Computed properties of Be4ZrTi (Immm)

Be4ZrTi was derived from Be2Zr (P6/mmm) by replacing 50% of the Zr by Ti in an ordered pattern.

r2SCAN: meta-GGA DFT, gave the structure
HSE06: hybrid DFT, relaxed for itself
PBEsol: plane-wave DFT, relaxed for itself
PET-MAD-S 1.6: machine-learned potential, relaxed for itself

Computing times, on virtual CPUs of a shared Intel Xeon server
Method | k-points | One run
r2SCAN | 11×11×11 | 2.6 min on 1 CPU
PBEsol | 11×11×11 | 2.5 min on 1 CPU
r2SCAN (second run) | 11×11×11 | 2.2 min on 1 CPU
HSE06 | 9×9×9 | 87 s on 4 CPUs
HISS | 9×9×9 | 1.7 min on 4 CPUs
PET-MAD-S 1.6 | n/a | under 1 s on 1 CPU
PBEsol+DMFT (w2dynamics) | 10×10×10 | not given
One run is the wall time to compute the 6-atom cell from scratch, at fixed geometry with those k-points, plus any analysis of its bands, orbitals and charges, which differs between methods. DMFT's k-points and times are for primitive cells, which can have fewer atoms, and one run covers its bands and all the iterations of its loop.

HSE06 tends to make a metal's bands too wide and its moments too large, so a GGA is often nearer to measurement. The density of states is a broadened average over interpolated bands, and can be 20% or more from the value at the Fermi level itself.

data_Be4ZrTi
_symmetry_space_group_name_H-M 'Immm'
_symmetry_Int_Tables_number 71
_cell_length_a 3.725
_cell_length_b 6.133
_cell_length_c 6.568
_cell_angle_alpha 90
_cell_angle_beta 90
_cell_angle_gamma 90
loop_
_atom_site_label
_atom_site_fract_x
_atom_site_fract_y
_atom_site_fract_z
Be1 0 0.2728 0.3346
Ti1 0 0 0
Zr1 0 0.5 0

Property | r2SCAN | HSE06 | PBEsol | PET-MAD-S 1.6
Formation energy (eV/atom) | −0.157 | −0.168 | −0.133 | −0.153
Volume per atom (Å³) | 12.51 | 12.37 | 12.24 | 12.64
Bulk modulus (GPa) | n/a | n/a | 124 | 101
Density of states at E_F (states/eV per atom) | 0.50 | 0.37 | 0.54 | n/a
Shear modulus (GPa) | n/a | n/a | 101 | 76
Debye temperature from elasticity (K) | n/a | n/a | 720 | 626
Highest phonon at Γ (cm⁻¹) | 636 | 626 | 636 | 608

It has no band gap in r2SCAN, and the states at the Fermi level are mainly Ti d and Zr d. It has none in HSE06 or HISS either. Dynamical mean-field theory (PBEsol+DMFT in w2dynamics; U = 3.7 eV and J = 0.57 eV on Ti d) describes the paramagnet at 600 K. Such results depend on U and J. The paramagnet is a Fermi liquid. It has a mass enhancement of 1.1 and no large unscreened d moment.

At 0 K, r2SCAN finds no imaginary vibration at the zone centre, though PET-MAD-S 1.6 finds it unstable, with imaginary vibration at the zone centre (down to 34i cm⁻¹).